Relaxed structures: Mg3V2O8

In Mg3V2O8, one V atom in 4 was replaced by Ge or Hf. All runs used one cell of 26 atoms, in which the atoms and the lattice relaxed.

Mg3V2O8 (Cmce), relaxed in N12 (VASP):
{"group": "Cmce", "cell": {"a": 5.998, "b": 11.365, "c": 8.24}, "sites": [["Mg", "4a", 0, 0, 0], ["Mg", "8e", 0.25, 0.1358, 0.75], ["O", "8f", 0, 0.0024, 0.755], ["O", "8f", 0, 0.2492, 0.2747], ["O", "16g", 0.2289, 0.1171, 0.4999], ["V", "8f", 0, 0.1203, 0.3805]]}

Ge substituting for V in Mg3V2O8 (Cmce), 1 in 4, spin-polarized, relaxed in r2SCAN (our DFT code):
26
Lattice="-6.0701 0 0 -3.035 5.6669 -0.0028 0 0.0039 -8.3362" pbc="T T T"
O -7.455 4.338 -8.316
O -4.685 4.338 -8.316
V -6.07 4.304 -7.343
O -6.07 2.849 -6.444
O -6.07 0.026 -6.312
Mg -4.553 1.535 -6.257
Mg -1.517 1.535 -6.257
O -3.035 0.032 -6.218
O -3.035 2.869 -6.054
V -3.035 4.326 -5.188
Mg -3.035 0.021 -4.152
O -4.654 1.291 -4.198
O -1.416 1.291 -4.198
O -7.72 4.364 -4.191
O -4.42 4.364 -4.191
Ge -6.07 1.35 -3.121
O -6.07 2.85 -2.278
Mg -7.579 4.122 -2.07
Mg -4.561 4.122 -2.07
O -6.07 5.645 -2.107
O -3.035 5.602 -2.042
O -3.035 2.806 -1.897
V -3.035 1.364 -0.984
Mg -6.07 0.019 -0.029
O -4.418 1.344 -0.001
O -1.652 1.344 -0.001

Ge substituting for V in Mg3V2O8 (Cmce), 1 in 4, spin-polarized, relaxed in PBEsol (our DFT code):
26
Lattice="-6.0885 0 0 -3.0442 5.6645 -0.0083 0 0.0119 -8.3398" pbc="T T T"
O -4.43 1.353 -8.34
O -1.658 1.353 -8.34
O -7.475 4.348 -8.325
O -4.702 4.348 -8.325
V -6.088 4.317 -7.351
O -6.088 2.857 -6.457
O -6.088 0.034 -6.317
Mg -4.568 1.544 -6.252
Mg -1.52 1.544 -6.252
O -3.044 0.041 -6.221
O -3.044 2.879 -6.061
V -3.044 4.338 -5.195
O -4.66 1.298 -4.203
O -1.428 1.298 -4.203
O -7.745 4.37 -4.199
O -4.432 4.37 -4.199
Mg -3.044 0.038 -4.149
Ge -6.088 1.336 -3.141
O -6.088 2.845 -2.28
Mg -7.605 4.117 -2.08
Mg -4.571 4.117 -2.08
O -6.088 5.637 -2.11
O -3.044 5.587 -2.046
O -3.044 2.799 -1.892
V -3.044 1.355 -0.982
Mg -6.088 0.021 -0.029

Ge substituting for V in Mg3V2O8 (Cmce), 1 in 4, spin-polarized, relaxed in N12 (VASP):
26
Lattice="-6.0337 0 0 -3.0168 5.6356 -0.0052 0 0.0074 -8.2803" pbc="T T T"
O -4.395 1.34 -8.272
O -1.639 1.34 -8.272
O -7.412 4.325 -8.272
O -4.656 4.325 -8.272
V -6.034 4.286 -7.296
O -6.034 2.825 -6.411
O -6.034 0.027 -6.276
O -3.017 0.037 -6.173
Mg -4.528 1.532 -6.207
Mg -1.506 1.532 -6.207
O -3.017 2.845 -6.01
V -3.017 4.305 -5.155
O -4.626 1.277 -4.177
O -1.408 1.277 -4.177
O -7.671 4.347 -4.159
O -4.397 4.347 -4.159
Mg -3.017 0.036 -4.127
Ge -6.034 1.336 -3.106
O -6.034 2.841 -2.278
Mg -7.534 4.098 -2.061
Mg -4.533 4.098 -2.061
O -6.034 5.614 -2.103
O -3.017 5.57 -2.021
O -3.017 2.801 -1.874
V -3.017 1.354 -0.975
Mg -6.034 0.021 -0.026

Ge substituting for V in Mg3V2O8 (Cmce), 1 in 4, spin-polarized, relaxed in r2SCAN+D3(BJ) (our DFT code):
26
Lattice="-6.0438 0 0 -3.0219 5.6459 -0.0021 0 0.0028 -8.3005" pbc="T T T"
O -7.43 4.317 -8.279
O -4.657 4.317 -8.279
V -6.044 4.287 -7.31
O -6.044 2.84 -6.403
O -6.044 0.029 -6.283
O -3.022 0.035 -6.193
Mg -4.533 1.53 -6.231
Mg -1.511 1.53 -6.231
O -3.022 2.86 -6.041
V -3.022 4.308 -5.165
O -4.628 1.291 -4.18
O -1.415 1.291 -4.18
O -7.68 4.34 -4.171
O -4.408 4.34 -4.171
Mg -3.022 0.018 -4.135
Ge -6.044 1.347 -3.107
O -6.044 2.838 -2.254
Mg -7.547 4.106 -2.061
Mg -4.54 4.106 -2.061
O -6.044 5.62 -2.097
O -3.022 5.576 -2.033
O -3.022 2.792 -1.903
V -3.022 1.36 -0.982
Mg -6.044 0.019 -0.029
O -4.406 1.345 -0.002
O -1.638 1.345 -0.002

Hf substituting for V in Mg3V2O8 (Cmce), 1 in 4, spin-polarized, relaxed in r2SCAN (our DFT code):
26
Lattice="-6.1085 0 0 -3.0543 5.7675 0.0026 0 -0.0037 -8.4375" pbc="T T T"
O -7.497 4.383 -8.383
O -4.72 4.383 -8.383
Mg -3.054 5.703 -8.393
V -6.109 4.342 -7.413
O -6.109 2.873 -6.517
Mg -4.554 1.57 -6.382
Mg -1.554 1.57 -6.382
O -6.109 0.029 -6.349
O -6.109 5.752 -6.339
O -3.054 2.96 -6.156
V -3.054 4.401 -5.245
O -4.539 1.355 -4.369
O -1.569 1.355 -4.369
Mg -6.109 5.764 -4.252
O -7.802 4.5 -4.22
O -4.415 4.5 -4.22
Hf -6.109 1.347 -3.201
O -6.109 3.022 -2.296
O -3.054 0.024 -2.135
Mg -7.646 4.214 -2.026
Mg -4.571 4.214 -2.026
O -3.054 2.821 -1.884
O -3.054 5.581 -1.931
V -3.054 1.373 -0.982
O -4.452 1.332 -0.008
O -1.656 1.332 -0.008

Hf substituting for V in Mg3V2O8 (Cmce), 1 in 4, spin-polarized, relaxed in PBEsol (our DFT code):
26
Lattice="-6.1168 0 0 -3.0584 5.7726 0.0028 0 -0.004 -8.4384" pbc="T T T"
O -7.506 4.388 -8.386
O -4.728 4.388 -8.386
Mg -3.058 5.707 -8.395
V -6.117 4.351 -7.415
O -6.117 2.878 -6.525
O -6.117 0.026 -6.355
Mg -4.563 1.572 -6.375
Mg -1.554 1.572 -6.375
O -6.117 5.756 -6.34
O -3.058 2.961 -6.139
V -3.058 4.415 -5.241
O -4.555 1.354 -4.369
O -1.562 1.354 -4.369
Mg -3.058 0.009 -4.251
O -7.814 4.51 -4.216
O -4.419 4.51 -4.216
Hf -6.117 1.336 -3.212
O -6.117 3.027 -2.312
O -3.058 0.022 -2.134
Mg -7.659 4.216 -2.032
Mg -4.575 4.216 -2.032
O -3.058 2.819 -1.879
O -3.058 5.581 -1.932
V -3.058 1.366 -0.982
O -4.457 1.329 -0.007
O -1.66 1.329 -0.007

Hf substituting for V in Mg3V2O8 (Cmce), 1 in 4, spin-polarized, relaxed in N12 (VASP):
26
Lattice="-6.0647 0 0 -3.0324 5.744 0.0061 0 -0.0088 -8.3731" pbc="T T T"
O -4.423 1.309 -8.369
O -1.641 1.309 -8.369
O -7.446 4.366 -8.329
O -4.684 4.366 -8.329
Mg -3.032 5.672 -8.33
V -6.065 4.321 -7.357
O -6.065 2.845 -6.48
O -6.065 0.012 -6.315
Mg -4.527 1.557 -6.322
Mg -1.538 1.557 -6.322
O -6.065 5.721 -6.281
O -3.032 2.923 -6.082
V -3.032 4.38 -5.196
O -4.525 1.332 -4.336
O -1.539 1.332 -4.336
Mg -3.032 0.013 -4.219
O -7.74 4.485 -4.175
O -4.39 4.485 -4.175
Hf -6.065 1.343 -3.179
O -6.065 3.025 -2.303
O -3.032 0.028 -2.125
Mg -7.594 4.201 -2.015
Mg -4.535 4.201 -2.015
O -3.032 2.822 -1.856
O -3.032 5.568 -1.917
V -3.032 1.364 -0.972

Hf substituting for V in Mg3V2O8 (Cmce), 1 in 4, spin-polarized, relaxed in r2SCAN+D3(BJ) (our DFT code):
26
Lattice="-6.0827 0 0 -3.0414 5.746 0.0062 0 -0.009 -8.398" pbc="T T T"
O -7.472 4.359 -8.338
O -4.694 4.359 -8.338
Mg -3.041 5.679 -8.35
V -6.083 4.321 -7.373
O -6.083 2.861 -6.469
Mg -4.534 1.561 -6.353
Mg -1.549 1.561 -6.353
O -6.083 0.031 -6.314
O -6.083 5.733 -6.307
O -3.041 2.947 -6.142
V -3.041 4.377 -5.218
O -4.511 1.354 -4.347
O -1.571 1.354 -4.347
O -7.763 4.471 -4.195
O -4.403 4.471 -4.195
Mg -6.083 5.735 -4.228
Hf -6.083 1.343 -3.187
O -6.083 3.006 -2.266
O -3.041 0.016 -2.126
Mg -7.614 4.195 -2.014
Mg -4.551 4.195 -2.014
O -3.041 2.806 -1.889
O -3.041 5.557 -1.92
V -3.041 1.366 -0.981
O -4.44 1.332 -0.009
O -1.642 1.332 -0.009
